Relaxed structures: Ge3Si

In Ge3Si, one Si atom in 8 was replaced by Al, Ga or In. All runs used one cell of 32 atoms, in which the atoms and the lattice relaxed.

Al substituting for Si in Ge3Si (P-6m2), 1 in 8, relaxed in r2SCAN (VASP):
{"group": "P3m1", "cell": {"a": 7.923, "c": 13.039}, "sites": [["Al", "1a", 0, 0, 0.3445], ["Ge", "1a", 0, 0, 0.158], ["Ge", "1a", 0, 0, 0.839], ["Ge", "1b", "1/3", "2/3", 0.4041], ["Ge", "1b", "1/3", "2/3", 0.595], ["Ge", "1c", "2/3", "1/3", 0.0953], ["Ge", "1c", "2/3", "1/3", 0.9059], ["Ge", "3d", 0.0007, 0.5003, 0.1612], ["Ge", "3d", 0.1663, 0.3326, 0.0934], ["Ge", "3d", 0.1673, 0.3345, 0.905], ["Ge", "3d", 0.3355, 0.1677, 0.5947], ["Ge", "3d", 0.3359, 0.1679, 0.4057], ["Ge", "3d", 0.5001, 0.0001, 0.8391], ["Si", "1a", 0, 0, 0.6548], ["Si", "3d", 0.5001, 0.0002, 0.656], ["Si", "3d", 0.5017, 0.0035, 0.3461]]}

Al substituting for Si in Ge3Si (P-6m2), 1 in 8, relaxed in PBEsol (GPAW):
{"group": "P3m1", "cell": {"a": 7.941, "c": 13.056}, "sites": [["Al", "1a", 0, 0, 0.3445], ["Ge", "1a", 0, 0, 0.1578], ["Ge", "1a", 0, 0, 0.8391], ["Ge", "1b", "1/3", "2/3", 0.404], ["Ge", "1b", "1/3", "2/3", 0.5949], ["Ge", "1c", "2/3", "1/3", 0.0955], ["Ge", "1c", "2/3", "1/3", 0.906], ["Ge", "3d", 0.0008, 0.5004, 0.1613], ["Ge", "3d", 0.1664, 0.3328, 0.0933], ["Ge", "3d", 0.1673, 0.3346, 0.9049], ["Ge", "3d", 0.3355, 0.1677, 0.5948], ["Ge", "3d", 0.3357, 0.1679, 0.4057], ["Ge", "3d", 0.5001, 0.0002, 0.8391], ["Si", "1a", 0, 0, 0.6546], ["Si", "3d", 0.5001, 0.0002, 0.6559], ["Si", "3d", 0.5017, 0.0034, 0.3462]]}

Ga substituting for Si in Ge3Si (P-6m2), 1 in 8, relaxed in r2SCAN (VASP):
{"group": "P3m1", "cell": {"a": 7.916, "c": 13.029}, "sites": [["Ga", "1a", 0, 0, 0.3443], ["Ge", "1a", 0, 0, 0.1594], ["Ge", "1a", 0, 0, 0.8389], ["Ge", "1b", "1/3", "2/3", 0.4042], ["Ge", "1b", "1/3", "2/3", 0.5951], ["Ge", "1c", "2/3", "1/3", 0.0954], ["Ge", "1c", "2/3", "1/3", 0.906], ["Ge", "3d", 0.0008, 0.5004, 0.1612], ["Ge", "3d", 0.1662, 0.3323, 0.0937], ["Ge", "3d", 0.1671, 0.3343, 0.9052], ["Ge", "3d", 0.334, 0.167, 0.4052], ["Ge", "3d", 0.3351, 0.1676, 0.5945], ["Ge", "3d", 0.5001, 0.0001, 0.8391], ["Si", "1a", 0, 0, 0.6547], ["Si", "3d", 0.5002, 0.0004, 0.6559], ["Si", "3d", 0.5015, 0.0029, 0.3459]]}

Ga substituting for Si in Ge3Si (P-6m2), 1 in 8, relaxed in PBEsol (GPAW):
{"group": "P3m1", "cell": {"a": 7.934, "c": 13.048}, "sites": [["Ga", "1a", 0, 0, 0.3446], ["Ge", "1a", 0, 0, 0.1593], ["Ge", "1a", 0, 0, 0.8389], ["Ge", "1b", "1/3", "2/3", 0.4041], ["Ge", "1b", "1/3", "2/3", 0.595], ["Ge", "1c", "2/3", "1/3", 0.0955], ["Ge", "1c", "2/3", "1/3", 0.906], ["Ge", "3d", 0.0009, 0.5004, 0.1612], ["Ge", "3d", 0.1662, 0.3324, 0.0936], ["Ge", "3d", 0.1672, 0.3343, 0.9051], ["Ge", "3d", 0.3341, 0.1671, 0.4052], ["Ge", "3d", 0.3352, 0.1676, 0.5945], ["Ge", "3d", 0.5001, 0.0002, 0.8392], ["Si", "1a", 0, 0, 0.6545], ["Si", "3d", 0.5002, 0.0003, 0.6558], ["Si", "3d", 0.5015, 0.003, 0.346]]}

In substituting for Si in Ge3Si (P-6m2), 1 in 8, relaxed in r2SCAN (VASP):
{"group": "P3m1", "cell": {"a": 7.956, "c": 13.088}, "sites": [["Ge", "1a", 0, 0, 0.1483], ["Ge", "1a", 0, 0, 0.8394], ["Ge", "1b", "1/3", "2/3", 0.4055], ["Ge", "1b", "1/3", "2/3", 0.5964], ["Ge", "1c", "2/3", "1/3", 0.0951], ["Ge", "1c", "2/3", "1/3", 0.9054], ["Ge", "3d", 0.0001, 0.5001, 0.1601], ["Ge", "3d", 0.1677, 0.3353, 0.0915], ["Ge", "3d", 0.1678, 0.3356, 0.9035], ["Ge", "3d", 0.3372, 0.1686, 0.5973], ["Ge", "3d", 0.3489, 0.1744, 0.4097], ["Ge", "3d", 0.5001, 0.0002, 0.8397], ["In", "1a", 0, 0, 0.3421], ["Si", "1a", 0, 0, 0.6549], ["Si", "3d", 0.0002, 0.5001, 0.6575], ["Si", "3d", 0.5009, 0.0018, 0.345]]}

In substituting for Si in Ge3Si (P-6m2), 1 in 8, relaxed in PBEsol (GPAW):
{"group": "P3m1", "cell": {"a": 7.969, "c": 13.1}, "sites": [["Ge", "1a", 0, 0, 0.1487], ["Ge", "1a", 0, 0, 0.8395], ["Ge", "1b", "1/3", "2/3", 0.4056], ["Ge", "1b", "1/3", "2/3", 0.5963], ["Ge", "1c", "2/3", "1/3", 0.0952], ["Ge", "1c", "2/3", "1/3", 0.9054], ["Ge", "3d", 0.0002, 0.5001, 0.1604], ["Ge", "3d", 0.1678, 0.3355, 0.9036], ["Ge", "3d", 0.1678, 0.3355, 0.0917], ["Ge", "3d", 0.3369, 0.1685, 0.597], ["Ge", "3d", 0.3472, 0.1736, 0.4093], ["Ge", "3d", 0.5002, 0.0003, 0.8397], ["In", "1a", 0, 0, 0.342], ["Si", "1a", 0, 0, 0.6548], ["Si", "3d", 0.0002, 0.5001, 0.6573], ["Si", "3d", 0.5008, 0.0016, 0.3452]]}

In substituting for Si in Ge3Si (P-6m2), 1 in 8, relaxed in LDA (VASP):
{"group": "P3m1", "cell": {"a": 7.925, "c": 13.031}, "sites": [["Ge", "1a", 0, 0, 0.149], ["Ge", "1a", 0, 0, 0.8395], ["Ge", "1b", "1/3", "2/3", 0.4055], ["Ge", "1b", "1/3", "2/3", 0.5963], ["Ge", "1c", "2/3", "1/3", 0.0952], ["Ge", "1c", "2/3", "1/3", 0.9054], ["Ge", "3d", 0.0002, 0.5001, 0.1604], ["Ge", "3d", 0.1678, 0.3355, 0.9036], ["Ge", "3d", 0.1678, 0.3355, 0.0917], ["Ge", "3d", 0.3368, 0.1684, 0.597], ["Ge", "3d", 0.3471, 0.1735, 0.4093], ["Ge", "3d", 0.5002, 0.0003, 0.8396], ["In", "1a", 0, 0, 0.342], ["Si", "1a", 0, 0, 0.6548], ["Si", "3d", 0.0002, 0.5001, 0.6572], ["Si", "3d", 0.5008, 0.0016, 0.3452]]}
